Computed properties of In5BiS9 (Cm)

This crystal was built from Bi2Te3 (R-3m) by replacing 83.3% of the Bi by In in an ordered pattern, then replacing Te by S.

The geometry is from r2SCAN+D3(BJ) (VASP, 450 eV cutoff) under symmetry constraints. Single-point runs followed with the hybrid HSE06+D3(BJ) (VASP). Values from rev-vdW-DF2 (VASP) follow a separate relaxation.

Computing times, on virtual CPUs of a shared Intel Xeon server
Method | k-points | One run
r2SCAN+D3(BJ) (VASP) | 4×4×3 | not given
r2SCAN+D3(BJ) (GPAW) | 4×4×3 | 19 min on 8 CPUs
rev-vdW-DF2 (VASP) | 4×4×3 | not given
MS-PBEl (VASP) | 4×4×3 | not given
HSE06+D3(BJ) (VASP) | 3×3×2 | not given
One run is the wall time to compute the 15-atom cell from scratch, at fixed geometry with those k-points, plus any analysis of its bands, orbitals and charges, which differs between methods.

Spin-orbit coupling is left out of the properties listed below, though the crystal holds Bi. The formation energy's elemental references include the S8 molecule.

data_In5BiS9
_symmetry_space_group_name_H-M 'Cm'
_symmetry_Int_Tables_number 8
_cell_length_a 6.739
_cell_length_b 11.427
_cell_length_c 9.302
_cell_angle_alpha 90
_cell_angle_beta 103.63
_cell_angle_gamma 90
loop_
_atom_site_label
_atom_site_fract_x
_atom_site_fract_y
_atom_site_fract_z
S1 0.9744 0 0.9966
S2 0.0396 0.3165 0.9999
S3 0.2774 0.1686 0.3403
S4 0.7876 0 0.3401
S5 0.2276 0 0.6903
S6 0.2076 0.3353 0.6585
In1 0.0748 0.1718 0.7916
In2 0.6072 0 0.812
Bi1 0.4009 0 0.1938
In3 0.4017 0.3333 0.1933

Band gap (eV): r2SCAN+D3(BJ) gives 1.56, HSE06+D3(BJ) gives 1.98, rev-vdW-DF2 gives 1.09
Formation energy (eV/atom): r2SCAN+D3(BJ) gives −0.751, rev-vdW-DF2 gives −0.621
Volume per atom (Å³): r2SCAN+D3(BJ) gives 23.21, rev-vdW-DF2 gives 23.29
Harmonic-mean electron mass (m_e): r2SCAN+D3(BJ) gives 0.518, rev-vdW-DF2 gives 0.443

In r2SCAN+D3(BJ) the gap is indirect; the valence edge is mainly S p; the conduction edge is mainly In s and S p.